Relaxed structures: ScCu4Al

In ScCu4Al, one Al atom in 4 was replaced by Zn, Ga or Sn. All runs used one cell of 24 atoms, in which the atoms and the lattice relaxed.

ScCu4Al (F-43m), relaxed in GAM (VASP):
{"group": "F-43m", "cell": {"a": 7.032}, "sites": [["Al", "4d", 0.25, 0.25, 0.75], ["Cu", "16e", 0.1247, 0.1247, 0.3753], ["Sc", "4a", 0, 0, 0]]}

ScCu4Al (F-43m), relaxed in r2SCAN+D3(BJ)-ATM (our DFT code):
{"group": "F-43m", "cell": {"a": 6.865}, "sites": [["Al", "4d", 0.25, 0.25, 0.75], ["Cu", "16e", 0.1247, 0.1247, 0.3753], ["Sc", "4a", 0, 0, 0]]}

ScCu4Al (F-43m), relaxed in HSE03 (our DFT code):
{"group": "F-43m", "cell": {"a": 6.964}, "sites": [["Al", "4d", 0.25, 0.25, 0.75], ["Cu", "16e", 0.1247, 0.1247, 0.3753], ["Sc", "4a", 0, 0, 0]]}

Zn substituting for Al in ScCu4Al (F-43m), 1 in 4, relaxed in r2SCAN (our DFT code):
{"group": "P-43m", "cell": {"a": 6.886}, "sites": [["Al", "3c", 0, 0.5, 0.5], ["Cu", "4e", 0.375, 0.375, 0.625], ["Cu", "12i", 0.1264, 0.1264, 0.6238], ["Sc", "4e", 0.244, 0.244, 0.244], ["Zn", "1a", 0, 0, 0]]}

Zn substituting for Al in ScCu4Al (F-43m), 1 in 4, relaxed in PBEsol (our DFT code):
{"group": "P-43m", "cell": {"a": 6.855}, "sites": [["Al", "3c", 0, 0.5, 0.5], ["Cu", "4e", 0.375, 0.375, 0.625], ["Cu", "12i", 0.1263, 0.1263, 0.6239], ["Sc", "4e", 0.2441, 0.2441, 0.2441], ["Zn", "1a", 0, 0, 0]]}

Zn substituting for Al in ScCu4Al (F-43m), 1 in 4, relaxed in GAM (VASP):
{"group": "P-43m", "cell": {"a": 7.041}, "sites": [["Al", "3c", 0, 0.5, 0.5], ["Cu", "4e", 0.3749, 0.3749, 0.6251], ["Cu", "12i", 0.1262, 0.1262, 0.624], ["Sc", "4e", 0.2473, 0.2473, 0.2473], ["Zn", "1a", 0, 0, 0]]}

Zn substituting for Al in ScCu4Al (F-43m), 1 in 4, relaxed in r2SCAN+D3(BJ)-ATM (our DFT code):
{"group": "P-43m", "cell": {"a": 6.858}, "sites": [["Al", "3c", 0, 0.5, 0.5], ["Cu", "4e", 0.375, 0.375, 0.625], ["Cu", "12i", 0.1264, 0.1264, 0.6238], ["Sc", "4e", 0.2441, 0.2441, 0.2441], ["Zn", "1a", 0, 0, 0]]}

Zn substituting for Al in ScCu4Al (F-43m), 1 in 4, relaxed in HSE06 (our DFT code):
{"group": "P-43m", "cell": {"a": 6.958}, "sites": [["Al", "3c", 0, 0.5, 0.5], ["Cu", "4e", 0.375, 0.375, 0.625], ["Cu", "12i", 0.1263, 0.1263, 0.6238], ["Sc", "4e", 0.2439, 0.2439, 0.2439], ["Zn", "1a", 0, 0, 0]]}

Zn substituting for Al in ScCu4Al (F-43m), 1 in 4, relaxed in HSE03 (our DFT code):
{"group": "P-43m", "cell": {"a": 6.963}, "sites": [["Al", "3c", 0, 0.5, 0.5], ["Cu", "4e", 0.375, 0.375, 0.625], ["Cu", "12i", 0.1263, 0.1263, 0.6238], ["Sc", "4e", 0.2442, 0.2442, 0.2442], ["Zn", "1a", 0, 0, 0]]}

Ga substituting for Al in ScCu4Al (F-43m), 1 in 4, relaxed in r2SCAN (our DFT code):
{"group": "P-43m", "cell": {"a": 6.89}, "sites": [["Al", "3c", 0, 0.5, 0.5], ["Cu", "4e", 0.375, 0.375, 0.625], ["Cu", "12i", 0.1265, 0.1265, 0.6232], ["Ga", "1a", 0, 0, 0], ["Sc", "4e", 0.2474, 0.2474, 0.2474]]}

Ga substituting for Al in ScCu4Al (F-43m), 1 in 4, relaxed in PBEsol (our DFT code):
{"group": "P-43m", "cell": {"a": 6.859}, "sites": [["Al", "3c", 0, 0.5, 0.5], ["Cu", "4e", 0.375, 0.375, 0.625], ["Cu", "12i", 0.1264, 0.1264, 0.6234], ["Ga", "1a", 0, 0, 0], ["Sc", "4e", 0.2475, 0.2475, 0.2475]]}

Ga substituting for Al in ScCu4Al (F-43m), 1 in 4, relaxed in GAM (VASP):
{"group": "P-43m", "cell": {"a": 7.034}, "sites": [["Al", "3c", 0, 0.5, 0.5], ["Cu", "4e", 0.3748, 0.3748, 0.6252], ["Cu", "12i", 0.1259, 0.1259, 0.6243], ["Ga", "1a", 0, 0, 0], ["Sc", "4e", 0.2492, 0.2492, 0.2492]]}

Ga substituting for Al in ScCu4Al (F-43m), 1 in 4, relaxed in r2SCAN+D3(BJ)-ATM (our DFT code):
{"group": "P-43m", "cell": {"a": 6.862}, "sites": [["Al", "3c", 0, 0.5, 0.5], ["Cu", "4e", 0.375, 0.375, 0.625], ["Cu", "12i", 0.1265, 0.1265, 0.6233], ["Ga", "1a", 0, 0, 0], ["Sc", "4e", 0.2475, 0.2475, 0.2475]]}

Ga substituting for Al in ScCu4Al (F-43m), 1 in 4, relaxed in HSE06 (our DFT code):
{"group": "P-43m", "cell": {"a": 6.956}, "sites": [["Al", "3c", 0, 0.5, 0.5], ["Cu", "4e", 0.375, 0.375, 0.625], ["Cu", "12i", 0.1263, 0.1263, 0.6235], ["Ga", "1a", 0, 0, 0], ["Sc", "4e", 0.2477, 0.2477, 0.2477]]}

Ga substituting for Al in ScCu4Al (F-43m), 1 in 4, relaxed in HSE03 (our DFT code):
{"group": "P-43m", "cell": {"a": 6.961}, "sites": [["Al", "3c", 0, 0.5, 0.5], ["Cu", "4e", 0.3751, 0.3751, 0.6249], ["Cu", "12i", 0.1263, 0.1263, 0.6234], ["Ga", "1a", 0, 0, 0], ["Sc", "4e", 0.2477, 0.2477, 0.2477]]}

Sn substituting for Al in ScCu4Al (F-43m), 1 in 4, relaxed in r2SCAN (our DFT code):
{"group": "P-43m", "cell": {"a": 6.926}, "sites": [["Al", "3c", 0, 0.5, 0.5], ["Cu", "4e", 0.3751, 0.3751, 0.6249], ["Cu", "12i", 0.1276, 0.1276, 0.6206], ["Sc", "4e", 0.2537, 0.2537, 0.2537], ["Sn", "1a", 0, 0, 0]]}

Sn substituting for Al in ScCu4Al (F-43m), 1 in 4, relaxed in PBEsol (our DFT code):
{"group": "P-43m", "cell": {"a": 6.892}, "sites": [["Al", "3c", 0, 0.5, 0.5], ["Cu", "4e", 0.3751, 0.3751, 0.6249], ["Cu", "12i", 0.1275, 0.1275, 0.6208], ["Sc", "4e", 0.2535, 0.2535, 0.2535], ["Sn", "1a", 0, 0, 0]]}

Sn substituting for Al in ScCu4Al (F-43m), 1 in 4, relaxed in GAM (VASP):
{"group": "P-43m", "cell": {"a": 7.07}, "sites": [["Al", "3c", 0, 0.5, 0.5], ["Cu", "4e", 0.375, 0.375, 0.625], ["Cu", "12i", 0.1269, 0.1269, 0.6222], ["Sc", "4e", 0.2539, 0.2539, 0.2539], ["Sn", "1a", 0, 0, 0]]}

Sn substituting for Al in ScCu4Al (F-43m), 1 in 4, relaxed in r2SCAN+D3(BJ)-ATM (our DFT code):
{"group": "P-43m", "cell": {"a": 6.897}, "sites": [["Al", "3c", 0, 0.5, 0.5], ["Cu", "4e", 0.3751, 0.3751, 0.6249], ["Cu", "12i", 0.1276, 0.1276, 0.6207], ["Sc", "4e", 0.2536, 0.2536, 0.2536], ["Sn", "1a", 0, 0, 0]]}

Sn substituting for Al in ScCu4Al (F-43m), 1 in 4, relaxed in HSE06 (our DFT code):
{"group": "P-43m", "cell": {"a": 6.993}, "sites": [["Al", "3c", 0, 0.5, 0.5], ["Cu", "4e", 0.3751, 0.3751, 0.6249], ["Cu", "12i", 0.1274, 0.1274, 0.6209], ["Sc", "4e", 0.254, 0.254, 0.254], ["Sn", "1a", 0, 0, 0]]}

Sn substituting for Al in ScCu4Al (F-43m), 1 in 4, relaxed in HSE03 (our DFT code):
{"group": "P-43m", "cell": {"a": 6.998}, "sites": [["Al", "3c", 0, 0.5, 0.5], ["Cu", "4e", 0.3751, 0.3751, 0.6249], ["Cu", "12i", 0.1274, 0.1274, 0.6208], ["Sc", "4e", 0.254, 0.254, 0.254], ["Sn", "1a", 0, 0, 0]]}
